YSiGe (P63/mmc)

This crystal was modelled from YSi2 (P6/mmm) by making a 3 + 3 superlattice of Si and Ge (0001) planes, then rearranging the Ge and Si atoms into a pattern of space group P63/mmc.

How was it computed?
Structure relaxed by r2SCAN in our DFT code. Also run on that structure: RPA@r2SCAN (VASP). Relaxed separately: PBEsol (our DFT code).

Computing times, on virtual CPUs of a shared AMD EPYC server
Method | k-points | One run
r2SCAN (our DFT code) | 10×10×5 | 32 s on 1 CPU
r2SCAN (VASP) | 10×10×5 | not given
PBEsol (our DFT code) | 10×10×5 | 20 s on 1 CPU
r2SCAN+SOC (our DFT code) | 10×10×5 | 91 s on 1 CPU
OFR2 (VASP) | 10×10×5 | not given
sX-LDA (VASP) | 8×8×4 | not given
HSE06 (our DFT code) | 8×8×4 | 66 s on 4 CPUs
RPA@r2SCAN (VASP) | n/a | not given
One run is the wall time to compute the 6-atom cell from scratch, at fixed geometry with those k-points, plus any analysis of its bands, orbitals and charges, which differs between methods. sX-LDA (VASP) takes its exact exchange from every second k-point along each axis. The RPA's time for a cell covers about twenty starts of its program, on the primitive cell and several k-meshes, which count as one run.

A machine-learned potential finds that this structure, once disturbed, distorts and gains at least 11 meV per atom. The RPA's numerical error is about 5 meV per atom in a crystal with a clear gap and 15 in one without, or at times three times that, so it doesn't resolve smaller differences. The density of states is a broadened average over interpolated bands, and can be 20% or more from the value at the Fermi level itself.

What does the calculation predict?
Formation energy (eV/atom): r2SCAN gives −0.518, PBEsol gives −0.569, RPA@r2SCAN gives −0.472
Volume per atom (Å³): r2SCAN gives 20.38, PBEsol gives 19.81
Density of states at E_F (states/eV per atom): r2SCAN gives 0.48, PBEsol gives 0.50

It has no band gap in r2SCAN. It has none in sX-LDA or HSE06 either. With 13×13×6 k-points in place of 10×10×5, r2SCAN gives a density of states at E_F of 0.53 states/eV per atom.

What is known of its stability?
At 0 K, the hybrid HSE06 in our DFT code finds no imaginary vibration at the zone centre, though the machine-learned potential PET-OMAD-S finds almost no stiffness against one strain.

Where are the atoms?
data_YSiGe
_symmetry_space_group_name_H-M 'P63/mmc'
_symmetry_Int_Tables_number 194
_cell_length_a 4.23
_cell_length_b 4.23
_cell_length_c 7.889
_cell_angle_alpha 90
_cell_angle_beta 90
_cell_angle_gamma 120
loop_
_atom_site_label
_atom_site_fract_x
_atom_site_fract_y
_atom_site_fract_z
Ge1 0.6667 0.3333 0.25
Si1 0.3333 0.6667 0.25
Y1 0 0 0